Relaxed structures from a DFT study of B on Se's site in As2Se3 (P21/c)

They can include metastable forms and reference structures, such as a clean host or a free molecule. Learned potentials proposed many of the starting structures, and made any amorphous part.

A periodic cell (As24BSe35, charge +4, atomic moments summing to 0.5 μB), relaxed in r2SCAN+rVV10:
60
Lattice="0 9.9959 0 0.1042 0 12.0943 12.9675 0 0.0064" pbc="T T T"
As 3.663 6.597 0.02
As 8.064 6.872 0.027
As 12.555 6.734 0.262
Se 8.747 8.889 1.107
Se 4.016 8.72 1.295
Se 0.275 8.775 1.332
Se 1.985 1.983 1.399
Se 6.38 1.867 1.513
Se 10.358 2.122 1.471
Se 6.504 5.964 1.691
Se 10.835 5.951 1.777
Se 2.296 5.723 1.866
As 2.031 7.952 2.745
As 8.475 2.9 2.772
As 5.953 8.029 2.764
As 10.256 8.05 2.783
As 0.638 3.026 3.125
As 4.744 2.996 3.191
Se 4.266 0.87 4.247
Se 8.616 1.006 4.205
Se 12.969 0.953 4.218
Se 4.682 6.984 4.53
Se 8.819 7.001 4.489
Se 2.295 3.872 4.691
Se 6.321 3.849 4.815
Se 10.89 4.027 4.819
As 11.393 1.827 5.755
As 2.788 1.826 5.94
As 7.018 1.826 5.902
As 10.324 8.08 6.041
As 6.023 8.287 6.084
As 2.199 8.49 6.381
B 11.518 4.65 6.541
Se 2.435 6.167 7.168
Se 6.504 6.265 7.26
Se 8.47 3.062 7.426
Se 12.702 3.299 7.405
Se 4.216 3.054 7.515
Se 11.023 6.238 7.521
Se 4.215 9.196 7.611
Se 8.944 9.062 7.785
Se 0.463 9.234 7.918
As 3.945 6.804 8.892
As 8.131 7.05 8.884
As 7.16 1.985 9.148
As 0.238 7.195 9.166
As 2.864 2.059 9.269
As 11.241 2.093 9.366
Se 6.55 4.081 10.182
Se 2.309 4.163 10.333
Se 10.907 4.277 10.293
Se 2.438 8.009 10.534
Se 6.749 8.137 10.564
Se 11.472 8.042 10.66
Se 8.869 1.298 10.77
Se 4.447 1.179 10.895
Se 12.902 1.279 10.9
As 5.106 3.238 11.925
As 9.277 3.418 11.858
As 0.691 3.284 11.967

A periodic cell (As24BSe35, charge +1), relaxed in r2SCAN+rVV10:
60
Lattice="0 9.9959 0 0.1042 0 12.0943 12.9675 0 0.0064" pbc="T T T"
As 8.102 6.699 0.133
As 12.541 6.611 0.184
As 3.77 6.723 0.166
Se 0.128 8.745 1.145
Se 8.752 8.77 1.122
Se 4.387 8.805 1.176
Se 1.918 1.975 1.474
Se 6.257 2.023 1.48
Se 10.545 2.047 1.507
Se 10.964 5.809 1.861
Se 2.273 5.896 1.924
Se 6.561 5.918 1.856
As 10.352 7.966 2.722
As 5.99 8.054 2.833
As 1.667 8.043 2.856
As 0.513 3.016 3.179
As 4.83 3.036 3.185
As 9.177 3.157 3.217
Se 4.256 0.922 4.197
Se 12.843 0.92 4.186
Se 8.595 1.033 4.186
Se 9.066 6.914 4.541
Se 0.197 6.996 4.613
Se 4.606 7.08 4.601
Se 2.07 3.79 4.858
Se 6.364 3.846 4.874
Se 10.748 3.885 4.942
As 10.571 8.366 5.695
As 2.723 1.744 5.912
As 7.074 1.812 5.913
As 11.363 1.794 5.915
As 1.601 8.174 6.207
As 5.987 8.317 6.196
Se 2.317 6.143 7.22
Se 6.767 6.255 7.151
Se 4.121 2.958 7.519
Se 8.472 3.019 7.531
Se 12.793 2.976 7.528
B 11.078 7.907 7.581
Se 4.466 9.059 7.934
Se 12.906 8.886 7.982
Se 9.347 8.979 7.973
As 12.096 6.664 8.824
As 3.896 6.903 8.889
As 8.287 6.881 8.87
As 2.748 1.913 9.244
As 11.386 1.945 9.227
As 7.068 1.974 9.232
Se 2.128 4.019 10.234
Se 6.462 4.082 10.226
Se 10.809 4.044 10.253
Se 6.877 7.918 10.538
Se 2.474 7.886 10.612
Se 11.137 7.74 10.733
Se 12.92 1.128 10.911
Se 4.33 1.155 10.911
Se 8.62 1.169 10.912
As 0.621 3.17 11.953
As 4.956 3.216 11.951
As 9.253 3.22 11.968

A periodic cell (As24BSe35, atomic moments summing to 0.5 μB), relaxed in r2SCAN+rVV10:
60
Lattice="0 9.9959 0 0.1042 0 12.0943 12.9675 0 0.0064" pbc="T T T"
As 3.842 6.675 0.092
As 12.387 6.727 0.092
As 8.158 6.743 0.185
Se 0.143 8.765 1.123
Se 4.39 8.735 1.19
Se 8.769 8.822 1.198
Se 1.928 1.97 1.436
Se 6.311 1.999 1.461
Se 10.587 2.138 1.464
Se 2.238 5.827 1.781
Se 6.621 5.896 1.883
Se 10.917 5.92 1.878
As 1.728 7.93 2.728
As 6.01 8.012 2.849
As 10.371 8.053 2.88
As 0.536 3.017 3.151
As 4.859 2.996 3.153
As 9.22 3.243 3.174
Se 8.667 1.094 4.118
Se 4.26 0.885 4.164
Se 12.847 0.928 4.17
Se 4.608 6.993 4.568
Se 9.055 7.094 4.704
Se 2.114 3.775 4.821
Se 6.368 3.814 4.855
Se 10.787 3.961 4.888
Se 12.693 6.925 5.333
As 2.73 1.715 5.878
As 7.125 1.78 5.861
As 11.37 1.858 5.88
As 1.691 8.098 6.136
As 6.008 8.233 6.16
As 10.167 8.724 6.171
B 11.697 7.65 6.996
Se 6.632 6.171 7.21
Se 2.397 6.12 7.257
Se 4.163 2.888 7.484
Se 8.488 3.011 7.493
Se 12.826 3.019 7.498
Se 0.135 8.974 7.91
Se 4.45 9.056 7.858
Se 8.649 9.135 7.971
As 12.29 6.766 8.765
As 3.988 6.923 8.886
As 8.213 6.94 8.871
As 2.785 1.878 9.228
As 7.101 1.972 9.219
As 11.414 1.974 9.186
Se 2.208 4.001 10.205
Se 6.487 4.079 10.217
Se 10.829 4.094 10.182
Se 11.055 7.88 10.538
Se 2.532 7.873 10.608
Se 6.832 7.896 10.65
Se 4.371 1.133 10.901
Se 8.683 1.214 10.894
Se 12.936 1.156 10.881
As 0.658 3.199 11.912
As 4.997 3.191 11.941
As 9.293 3.289 11.912

A periodic cell (As48BSe71, charge -1), relaxed in r2SCAN+rVV10:
120
Lattice="0.1042 9.9959 12.0943 -0.1042 9.9959 -12.0943 -12.9675 9.9959 -0.0064" pbc="T T T"
Se -12.855 18.837 -10.876
Se -2.52 12.075 -10.576
Se -6.522 15.929 -10.294
As -11.297 18.04 -9.202
As -3.912 13.119 -8.842
Se -4.481 10.975 -7.888
Se -0.21 10.975 -7.877
Se -4.329 16.904 -7.642
Se -12.739 17.059 -7.485
Se -8.386 17.1 -7.488
Se -6.723 13.805 -7.229
Se -2.366 13.897 -7.128
As -6.047 11.755 -6.186
As -10.334 21.784 -6.173
As -1.692 11.819 -6.134
As -2.742 8.293 -5.895
As -11.338 18.289 -5.897
As -6.915 18.332 -5.892
Se -2.078 6.239 -4.861
Se -10.646 16.245 -4.864
Se -6.411 16.188 -4.929
Se -8.967 12.983 -4.57
Se -4.676 12.974 -4.569
Se -0.284 13.04 -4.554
Se -8.947 23.018 -4.571
Se -4.279 9.128 -4.195
Se -12.873 19.118 -4.188
Se -8.475 19.153 -4.19
B -3.316 17.611 -4.132
As -1.426 17.166 -3.368
As -4.7 16.334 -3.272
As -4.885 7.006 -3.224
As -0.497 7.002 -3.196
As -9.076 17.039 -3.193
As -10.404 11.987 -2.857
As -6.006 22.021 -2.866
As -6.078 11.988 -2.828
As -1.67 11.999 -2.832
As -10.337 21.984 -2.848
Se -10.96 14.11 -1.852
Se -2.299 4.126 -1.824
Se -6.686 14.086 -1.8
Se -2.214 14.104 -1.806
Se -10.935 24.09 -1.834
Se -5.877 17.812 -1.684
Se -6.301 8.014 -1.512
Se -1.918 8.001 -1.482
Se -10.536 18.028 -1.491
Se -0.159 1.221 -1.175
Se -8.868 11.164 -1.178
Se -4.464 11.224 -1.193
Se -0.109 11.185 -1.168
Se -1.983 18.075 -1.23
Se -8.754 21.204 -1.191
Se -4.448 21.202 -1.192
As -3.816 3.264 -0.112
As -8.199 13.209 -0.119
As -12.479 13.268 -0.132
As -3.8 13.274 -0.148
As -12.441 23.233 -0.116
As -8.129 23.251 -0.126
As -4.91 6.767 0.074
As -0.534 6.769 0.123
As -4.717 16.733 0.148
As -9.148 16.796 0.113
As -9.189 26.779 0.117
As -0.463 16.799 0.169
Se -4.213 8.808 1.11
Se -8.541 8.832 1.177
Se -12.877 18.802 1.201
Se -8.498 18.836 1.165
Se -4.235 18.813 1.229
Se -11.092 12.048 1.488
Se -6.754 12.021 1.47
Se -2.426 12.051 1.465
Se -11.045 22.002 1.482
Se -6.729 22.024 1.475
Se -2.086 5.879 1.78
Se -10.667 15.927 1.823
Se -6.372 15.911 1.803
Se -1.948 15.954 1.934
Se -10.651 25.917 1.88
As -2.739 7.959 2.827
As -6.928 8.06 2.829
As -6.945 18.012 2.836
As -11.294 18.018 2.863
As -2.616 18.068 2.879
As -8.15 13.049 3.187
As -12.466 13.088 3.217
As -3.811 13.118 3.174
As -12.456 23.036 3.192
As -8.167 23.009 3.189
Se -8.708 10.94 4.215
Se -0.095 10.937 4.203
Se -4.391 11.01 4.179
Se -8.763 20.896 4.196
Se -12.695 16.965 4.553
Se -8.4 17.031 4.556
Se -4.025 17.066 4.6
Se -6.583 13.876 4.839
Se -2.226 13.867 4.843
Se -10.878 13.846 4.881
Se -10.891 23.822 4.87
As -5.898 11.845 5.903
As -1.634 11.79 5.902
As -10.269 21.762 5.918
As -2.764 8.104 5.995
As -11.444 18.229 6.247
As -7.034 18.271 6.167
Se -6.34 16.224 7.198
Se -10.776 16.195 7.291
Se -0.226 13.027 7.51
Se -4.533 13.11 7.516
Se -3.937 9.475 7.59
Se -0.099 9.099 7.827
Se -8.552 19.087 7.89
As -9.153 16.967 8.888
As -1.622 12.01 9.237
Se -6.514 14.119 10.256
Se -10.536 17.966 10.625

A periodic cell (As48BSe71, charge +1), relaxed in r2SCAN+rVV10:
120
Lattice="0.1042 9.9959 12.0943 -0.1042 9.9959 -12.0943 -12.9675 9.9959 -0.0064" pbc="T T T"
Se -2.508 12.07 -10.594
Se -6.47 15.891 -10.242
As -11.372 18.023 -9.263
As -3.885 13.121 -8.859
Se -0.196 10.915 -7.895
Se -4.472 10.988 -7.901
Se -12.776 17.03 -7.532
Se -8.419 17.041 -7.509
Se -6.688 13.831 -7.224
Se -2.318 13.869 -7.15
As -6.004 11.787 -6.183
As -1.68 11.78 -6.161
As -10.321 21.76 -6.189
As -11.362 18.26 -5.958
As -2.784 8.288 -5.924
As -7.037 18.298 -5.932
Se -2.117 6.228 -4.905
Se -10.708 16.201 -4.91
Se -6.295 16.273 -4.896
Se -8.963 12.975 -4.584
Se -4.619 13.019 -4.581
Se -0.273 13.01 -4.579
Se -8.923 22.981 -4.59
Se -12.876 19.111 -4.252
Se -4.301 9.11 -4.196
Se -8.55 19.089 -4.2
Se -3.772 19.005 -4.089
As -0.505 6.991 -3.276
As -1.035 16.808 -3.294
As -4.893 6.981 -3.23
As -9.142 16.949 -3.235
As -4.759 16.964 -3.18
As -10.362 11.959 -2.862
As -6.04 12.002 -2.878
As -1.678 11.976 -2.872
As -10.322 21.955 -2.862
As -5.979 21.973 -2.859
Se -2.288 4.123 -1.855
Se -10.978 14.067 -1.87
Se -6.641 14.107 -1.865
Se -2.257 14.085 -1.862
Se -10.906 24.067 -1.856
Se -6.344 7.965 -1.526
Se -1.888 7.994 -1.533
Se -10.569 17.971 -1.517
Se -6.205 17.965 -1.501
Se -2.007 17.843 -1.351
Se -0.191 1.184 -1.193
Se -8.79 11.193 -1.191
Se -4.461 11.218 -1.222
Se -0.116 11.181 -1.201
Se -8.75 21.173 -1.191
Se -4.418 21.207 -1.173
As -3.812 13.256 -0.16
As -3.796 3.279 -0.123
As -12.488 13.217 -0.143
As -8.14 13.243 -0.143
As -12.432 23.221 -0.149
As -8.112 23.224 -0.138
As -4.941 6.716 0.047
As -0.445 6.75 -0.009
As -9.246 16.728 0.122
As -9.155 26.715 0.147
As -0.523 16.654 0.19
As -4.859 16.757 0.169
Se -4.295 8.785 1.044
Se -12.772 18.802 1.11
Se -12.843 28.748 1.143
Se -8.502 8.797 1.165
Se -4.221 18.818 1.2
Se -8.779 18.794 1.272
Se -6.723 12.021 1.445
Se -2.418 12.025 1.433
Se -11.079 11.998 1.452
Se -11.037 22.006 1.46
Se -6.707 22.008 1.468
Se -1.999 5.883 1.647
Se -10.774 15.853 1.844
Se -6.464 15.956 1.836
Se -2.066 15.893 1.921
Se -10.655 25.887 1.88
As -2.612 8.014 2.559
As -6.924 8.03 2.832
As -11.253 18.036 2.771
As -2.644 18.041 2.866
As -7.057 18.056 2.857
As -12.466 13.017 3.185
As -8.123 13.024 3.177
As -3.819 13.047 3.16
As -12.443 23.044 3.17
As -8.127 23.025 3.181
Se -8.704 10.912 4.185
Se -4.372 10.932 4.173
Se -0.105 10.936 4.155
Se -8.709 20.911 4.194
Se -3.686 6.98 4.497
Se -8.416 17.034 4.598
Se -4.091 17.071 4.576
Se -10.869 13.801 4.832
Se -6.551 13.815 4.84
Se -2.247 13.838 4.827
Se -12.839 16.913 4.76
Se -10.874 23.811 4.846
As -1.925 8.271 5.472
As -5.883 11.774 5.894
As -1.626 11.784 5.876
As -10.251 21.762 5.898
As -7.014 18.276 6.188
As -11.354 18.194 6.277
Se -6.349 16.207 7.185
Se -10.701 16.155 7.275
B -1.954 8.031 7.501
Se -4.5 13.016 7.501
Se -0.212 12.983 7.494
Se -8.568 19.072 7.904
Se -0.073 9.001 8.013
As -9.072 16.935 8.911
As -1.639 12.001 9.223
Se -6.502 14.082 10.231
Se -10.487 17.897 10.644

A periodic cell (As48BSe71, atomic moments summing to 0.6 μB), relaxed in r2SCAN+rVV10:
120
Lattice="0.1042 9.9959 12.0943 -0.1042 9.9959 -12.0943 -12.9675 9.9959 -0.0064" pbc="T T T"
Se -2.524 12.071 -10.591
Se -6.508 15.931 -10.283
As -11.328 18.048 -9.221
As -3.912 13.117 -8.857
Se -4.477 10.979 -7.889
Se -0.213 10.966 -7.881
Se -12.755 17.058 -7.499
Se -8.412 17.092 -7.501
Se -6.711 13.817 -7.24
Se -2.358 13.892 -7.147
As -6.035 11.774 -6.189
As -10.341 21.782 -6.178
As -1.694 11.821 -6.14
As -2.75 8.291 -5.894
As -11.362 18.287 -5.904
As -6.987 18.298 -5.897
Se -2.09 6.233 -4.868
Se -10.677 16.232 -4.879
Se -6.357 16.179 -4.943
Se -8.962 12.985 -4.577
Se -4.661 12.997 -4.569
Se -0.29 13.047 -4.56
Se -8.955 23.007 -4.57
Se -4.28 9.132 -4.189
Se -12.885 19.118 -4.191
Se -8.49 19.119 -4.171
B -3.254 17.642 -4.144
As -1.369 17.139 -3.376
As -4.877 7.004 -3.22
As -0.507 6.996 -3.207
As -4.721 16.431 -3.228
As -9.118 17 -3.197
As -10.387 11.979 -2.862
As -6.038 22.015 -2.864
As -6.067 11.983 -2.841
As -1.689 12.008 -2.845
As -10.36 21.986 -2.849
Se -10.948 14.103 -1.858
Se -2.31 4.112 -1.846
Se -6.672 14.086 -1.823
Se -2.245 14.116 -1.816
Se -10.939 24.101 -1.84
Se -5.91 17.847 -1.643
Se -6.298 8.01 -1.505
Se -1.917 7.995 -1.486
Se -10.546 18.004 -1.49
Se -1.986 18.067 -1.26
Se -0.15 1.214 -1.182
Se -8.833 11.177 -1.188
Se -4.462 11.222 -1.195
Se -0.139 11.2 -1.171
Se -8.776 21.203 -1.191
Se -4.476 21.196 -1.194
As -3.819 3.255 -0.126
As -8.179 13.216 -0.12
As -12.468 13.26 -0.138
As -3.815 13.27 -0.142
As -12.44 23.238 -0.122
As -8.138 23.249 -0.13
As -4.902 6.767 0.077
As -0.531 6.764 0.112
As -9.155 16.779 0.117
As -9.196 26.778 0.124
As -4.709 16.738 0.177
As -0.477 16.782 0.172
Se -4.212 8.815 1.107
Se -8.542 8.838 1.176
Se -12.858 18.8 1.187
Se -8.498 18.827 1.155
Se -4.21 18.825 1.228
Se -12.786 28.835 1.198
Se -11.086 12.038 1.48
Se -6.75 12.021 1.471
Se -2.428 12.058 1.467
Se -11.052 22.003 1.478
Se -6.735 22.027 1.47
Se -2.072 5.882 1.783
Se -10.667 15.921 1.832
Se -6.354 15.924 1.819
Se -1.967 15.943 1.93
Se -10.67 25.917 1.876
As -2.683 7.991 2.782
As -6.932 8.067 2.818
As -6.947 18.03 2.839
As -11.286 18.023 2.856
As -2.604 18.067 2.886
As -8.16 13.046 3.183
As -12.472 13.075 3.206
As -3.818 13.113 3.181
As -12.462 23.031 3.192
As -8.167 23.016 3.187
Se -8.72 10.934 4.204
Se -0.106 10.924 4.196
Se -4.412 11.003 4.172
Se -8.744 20.897 4.192
Se -4.152 6.959 4.447
Se -12.697 16.963 4.545
Se -8.388 17.038 4.556
Se -4.031 17.067 4.594
Se -6.599 13.875 4.84
Se -10.883 13.837 4.867
Se -2.235 13.866 4.85
Se -10.895 23.812 4.867
As -5.927 11.84 5.89
As -1.623 11.797 5.899
As -10.253 21.756 5.912
As -2.692 8.146 5.963
As -11.425 18.21 6.229
As -7.02 18.268 6.176
Se -6.334 16.219 7.203
Se -10.754 16.184 7.28
Se -0.215 13.015 7.507
Se -4.544 13.075 7.511
Se -3.952 9.429 7.578
Se -0.073 9.084 7.833
Se -8.551 19.087 7.891
As -9.137 16.962 8.89
As -1.606 11.998 9.234
Se -6.529 14.12 10.245
Se -10.529 17.966 10.627

A periodic cell (As48BSe71, charge +1), relaxed in r2SCAN+rVV10:
120
Lattice="0.1042 9.9959 12.0943 -0.1042 9.9959 -12.0943 -12.9675 9.9959 -0.0064" pbc="T T T"
Se -2.517 12.054 -10.59
Se -6.459 15.904 -10.246
As -11.337 18.032 -9.245
As -3.89 13.107 -8.85
Se -0.202 10.909 -7.899
Se -4.487 10.97 -7.904
Se -12.75 17.029 -7.521
Se -8.426 17.065 -7.516
Se -6.675 13.825 -7.225
Se -2.31 13.85 -7.147
As -6.009 11.777 -6.178
As -1.683 11.761 -6.154
As -10.341 21.755 -6.177
As -2.744 8.273 -5.915
As -11.361 18.271 -5.933
As -7.057 18.322 -5.933
Se -2.094 6.214 -4.878
Se -10.701 16.214 -4.887
Se -6.331 16.267 -4.921
Se -8.951 12.975 -4.581
Se -4.622 13.007 -4.574
Se -0.279 12.996 -4.573
Se -8.951 22.99 -4.583
Se -4.256 9.11 -4.194
Se -3.722 18.959 -4.152
Se -12.874 19.102 -4.214
Se -8.541 19.111 -4.185
As -4.86 6.983 -3.231
As -0.497 6.98 -3.235
As -0.937 16.742 -3.217
As -4.773 16.877 -3.225
As -9.143 16.976 -3.208
As -10.35 11.957 -2.858
As -6.039 11.991 -2.863
As -1.683 11.969 -2.856
As -10.342 21.969 -2.847
As -6.012 21.986 -2.85
Se -10.974 14.063 -1.867
Se -6.64 14.101 -1.861
Se -2.276 14.082 -1.86
Se -2.297 4.103 -1.849
Se -10.935 24.08 -1.847
Se -6.293 7.977 -1.513
Se -1.903 7.982 -1.505
Se -10.56 17.984 -1.491
Se -6.112 17.959 -1.541
Se -1.954 17.818 -1.329
Se -0.167 1.173 -1.186
Se -8.772 11.191 -1.19
Se -4.453 11.211 -1.204
Se -0.116 11.186 -1.184
Se -8.753 21.196 -1.188
Se -4.447 21.2 -1.17
As -3.803 3.266 -0.115
As -12.476 13.214 -0.135
As -8.143 13.243 -0.133
As -3.828 13.259 -0.147
As -12.44 23.227 -0.125
As -8.12 23.246 -0.127
As -4.898 6.731 0.066
As -0.486 6.747 0.054
As -9.199 16.755 0.137
As -9.142 26.725 0.129
As -4.782 16.738 0.162
As -0.473 16.656 0.23
Se -4.233 8.786 1.1
Se -12.857 18.8 1.147
Se -8.502 8.806 1.158
Se -8.562 18.813 1.179
Se -4.163 18.808 1.19
Se -12.824 28.76 1.176
Se -11.073 11.995 1.462
Se -6.731 12.024 1.459
Se -2.434 12.047 1.457
Se -11.046 21.999 1.475
Se -6.713 22.029 1.475
Se -2.007 5.858 1.745
Se -6.367 15.934 1.835
Se -10.718 15.913 1.867
Se -2.018 15.878 1.945
Se -10.624 25.898 1.886
As -2.622 7.976 2.687
As -6.914 8.043 2.822
As -11.319 18.045 2.833
As -6.969 18.048 2.838
As -2.6 18.03 2.875
As -12.47 13.017 3.19
As -8.147 13.03 3.183
As -3.832 13.086 3.177
As -12.454 23.024 3.191
As -8.136 23.034 3.194
Se -8.725 10.916 4.19
Se -0.118 10.919 4.185
Se -4.421 10.968 4.162
Se -8.715 20.912 4.187
Se -3.865 6.879 4.526
Se -12.761 17.008 4.601
Se -8.38 17.048 4.564
Se -4.05 17.059 4.584
Se -10.876 13.797 4.839
Se -6.587 13.84 4.849
Se -2.241 13.84 4.843
Se -10.881 23.795 4.862
As -2.374 8.346 5.679
As -5.915 11.796 5.899
As -1.632 11.784 5.899
As -10.234 21.744 5.909
As -11.345 18.183 6.191
As -6.989 18.272 6.174
Se -10.698 16.157 7.232
Se -6.332 16.211 7.196
Se -4.513 13.007 7.51
Se -0.202 12.968 7.508
B -1.857 7.919 7.574
Se -8.529 19.072 7.898
Se -0.054 8.952 7.97
As -9.085 16.938 8.88
As -1.62 11.985 9.239
Se -6.515 14.101 10.238
Se -10.493 17.896 10.634

A periodic cell (As24BSe35, charge +1), relaxed in r2SCAN+rVV10:
60
Lattice="0 9.9959 0 0.1042 0 12.0943 12.9675 0 0.0064" pbc="T T T"
As 3.772 6.625 0.047
As 12.426 6.698 0.059
As 8.138 6.745 0.203
Se 0.243 8.753 1.088
Se 8.783 8.815 1.206
Se 4.019 8.701 1.389
Se 1.885 1.952 1.468
Se 6.281 1.954 1.494
Se 10.543 2.123 1.496
Se 2.233 5.718 1.736
Se 6.538 5.926 1.872
Se 10.972 5.93 1.865
As 1.898 7.938 2.613
As 5.941 8 2.89
As 10.411 8.07 2.861
As 4.819 2.944 3.187
As 0.472 2.978 3.178
As 9.193 3.241 3.211
Se 8.63 1.089 4.147
Se 4.226 0.841 4.218
Se 12.804 0.895 4.202
Se 4.639 6.969 4.633
Se 9.087 7.109 4.677
Se 2.058 3.756 4.838
Se 6.308 3.796 4.887
Se 10.765 3.973 4.918
Se 12.787 6.907 5.316
As 2.676 1.713 5.914
As 7.1 1.776 5.896
As 11.328 1.858 5.906
As 1.755 8.106 6.182
As 6.062 8.249 6.204
As 10.216 8.711 6.163
B 11.755 7.624 6.961
Se 2.491 6.097 7.229
Se 6.678 6.162 7.223
Se 4.12 2.869 7.521
Se 8.456 3.02 7.522
Se 12.792 3.011 7.524
Se 0.185 8.936 7.928
Se 4.51 9.056 7.906
Se 8.699 9.125 7.97
As 12.322 6.713 8.736
As 4.068 6.885 8.873
As 8.221 6.941 8.901
As 7.077 1.965 9.241
As 11.362 1.978 9.206
As 2.75 1.861 9.273
Se 2.16 3.986 10.232
Se 10.8 4.095 10.216
Se 6.462 4.059 10.26
Se 11.091 7.845 10.506
Se 2.531 7.835 10.554
Se 6.832 7.925 10.675
Se 4.34 1.11 10.949
Se 12.875 1.126 10.898
Se 8.662 1.21 10.912
As 0.605 3.16 11.932
As 9.259 3.281 11.943
As 4.978 3.167 11.98

A periodic cell (As24BSe35, atomic moments summing to 0.5 μB), relaxed in r2SCAN+rVV10:
60
Lattice="0 9.9959 0 0.1042 0 12.0943 12.9675 0 0.0064" pbc="T T T"
As 3.874 6.665 0.055
As 8.183 6.716 0.148
As 12.42 6.681 0.078
Se 0.175 8.717 1.112
Se 4.414 8.723 1.16
Se 8.813 8.786 1.171
Se 1.903 1.93 1.45
Se 6.276 1.995 1.468
Se 10.55 2.097 1.48
Se 2.285 5.791 1.752
Se 6.642 5.878 1.848
Se 10.942 5.868 1.855
As 1.77 7.887 2.71
As 6.041 7.996 2.812
As 10.408 8.006 2.852
As 0.495 2.968 3.156
As 4.821 2.989 3.162
As 9.194 3.209 3.193
Se 8.61 1.068 4.136
Se 4.244 0.871 4.168
Se 12.813 0.879 4.179
Se 4.643 6.992 4.538
Se 9.072 7.059 4.668
Se 2.061 3.755 4.823
Se 6.33 3.82 4.859
Se 10.764 3.928 4.902
Se 12.713 6.862 5.321
As 2.711 1.704 5.877
As 7.083 1.787 5.877
As 11.339 1.819 5.888
As 1.699 8.056 6.11
As 6.037 8.235 6.13
As 10.204 8.677 6.136
B 11.715 7.593 6.983
Se 2.46 6.093 7.225
Se 6.676 6.176 7.179
Se 4.129 2.884 7.492
Se 8.461 3.012 7.503
Se 12.792 2.976 7.509
Se 4.475 9.057 7.827
Se 0.155 8.913 7.899
Se 8.699 9.14 7.936
As 12.308 6.702 8.745
As 8.253 6.951 8.838
As 4.031 6.921 8.859
As 2.759 1.859 9.234
As 11.379 1.936 9.202
As 7.069 1.963 9.218
Se 2.159 3.976 10.211
Se 6.466 4.066 10.227
Se 10.814 4.059 10.199
Se 11.089 7.826 10.519
Se 2.56 7.865 10.576
Se 6.867 7.894 10.621
Se 4.347 1.115 10.904
Se 12.901 1.106 10.891
Se 8.639 1.2 10.903
As 0.629 3.149 11.922
As 4.963 3.181 11.941
As 9.272 3.266 11.926

A periodic cell (As24BSe35, charge +1), relaxed in HSE06:
60
Lattice="0 9.9959 0 0.1042 0 12.0943 12.9675 0 0.0064" pbc="T T T"
As 12.526 6.58 0.101
As 8.011 6.692 0.142
As 3.716 6.676 0.214
Se 0.183 8.687 1.088
Se 8.642 8.756 1.116
Se 4.163 8.761 1.301
Se 1.906 1.998 1.49
Se 6.272 2.039 1.495
Se 10.549 2.084 1.516
Se 10.944 5.847 1.771
Se 2.201 5.844 1.941
Se 6.465 5.959 1.872
As 10.35 8.007 2.595
As 1.677 8.024 2.807
As 5.883 8.061 2.864
As 0.525 3.029 3.197
As 4.866 3.022 3.211
As 9.205 3.153 3.241
Se 4.29 0.924 4.227
Se 12.842 0.949 4.193
Se 8.648 1.04 4.215
Se 9.29 7.023 4.529
Se 4.588 7.067 4.65
Se 0.125 6.957 4.768
Se 2.106 3.762 4.854
Se 6.396 3.824 4.887
Se 10.768 3.883 4.939
As 11.042 8.302 5.498
As 2.738 1.732 5.912
As 7.117 1.807 5.921
As 11.356 1.797 5.915
As 5.962 8.295 6.232
As 1.589 8.183 6.31
Se 6.78 6.277 7.189
Se 2.266 6.132 7.27
Se 4.119 2.904 7.536
Se 12.793 2.93 7.531
Se 8.476 3.007 7.546
B 11.027 7.994 7.509
Se 12.903 8.909 8.047
Se 4.429 9.008 7.957
Se 9.336 8.96 8.054
As 12.029 6.724 8.759
As 3.894 6.861 8.894
As 8.31 6.936 8.908
As 11.38 1.954 9.242
As 2.769 1.884 9.271
As 7.108 1.962 9.253
Se 2.155 3.975 10.26
Se 6.469 4.037 10.259
Se 10.846 4.046 10.278
Se 2.487 7.815 10.632
Se 6.806 7.867 10.552
Se 11.105 7.746 10.708
Se 4.351 1.141 10.925
Se 12.917 1.145 10.917
Se 8.667 1.208 10.926
As 0.625 3.166 11.958
As 4.97 3.188 11.965
As 9.283 3.252 11.972

A periodic cell (As24BSe35, charge -1), relaxed in HSE06:
60
Lattice="0 9.9959 0 0.1042 0 12.0943 12.9675 0 0.0064" pbc="T T T"
As 8.244 6.675 0.106
As 3.861 6.762 0.127
As 12.517 6.742 0.189
Se 8.736 8.751 1.146
Se 0.226 8.765 1.238
Se 4.486 8.789 1.186
Se 1.921 2.003 1.505
Se 6.248 2.001 1.478
Se 10.575 2.073 1.524
Se 6.601 5.906 1.764
Se 2.385 5.902 1.859
Se 10.987 5.904 1.881
As 6.098 7.999 2.815
As 10.243 7.97 2.848
As 1.797 7.989 2.886
As 4.838 2.997 3.179
As 0.559 3.065 3.207
As 9.208 3.156 3.225
Se 4.257 0.91 4.211
Se 8.662 1.045 4.213
Se 12.885 0.991 4.216
Se 8.782 6.93 4.458
Se 0.372 6.985 4.569
Se 4.73 7.069 4.592
Se 6.378 3.796 4.837
Se 2.127 3.804 4.877
Se 10.765 3.885 4.923
As 2.744 1.748 5.908
As 7.082 1.776 5.887
As 11.385 1.811 5.936
As 10.265 8.082 5.999
As 6.139 8.263 6.207
As 1.605 8.189 6.28
Se 6.722 6.144 7.137
Se 2.345 6.174 7.286
Se 4.141 2.919 7.528
Se 8.402 3.017 7.513
Se 12.797 2.994 7.533
Se 9.146 9.451 7.607
Se 12.909 9.005 7.822
Se 4.57 9.033 7.891
B 9.81 7.585 7.962
As 11.679 7.105 8.721
As 8.409 6.306 8.796
As 3.949 6.939 8.89
As 2.75 1.905 9.239
As 7.077 1.957 9.25
As 11.446 1.956 9.257
Se 2.185 4.003 10.253
Se 6.458 4.019 10.303
Se 10.902 4.039 10.316
Se 7.209 7.729 10.367
Se 2.554 7.918 10.611
Se 4.298 1.111 10.901
Se 13.004 1.147 10.917
Se 8.674 1.169 10.881
Se 11.128 7.99 10.862
As 9.318 3.207 11.95
As 4.932 3.149 11.959
As 0.666 3.186 11.956
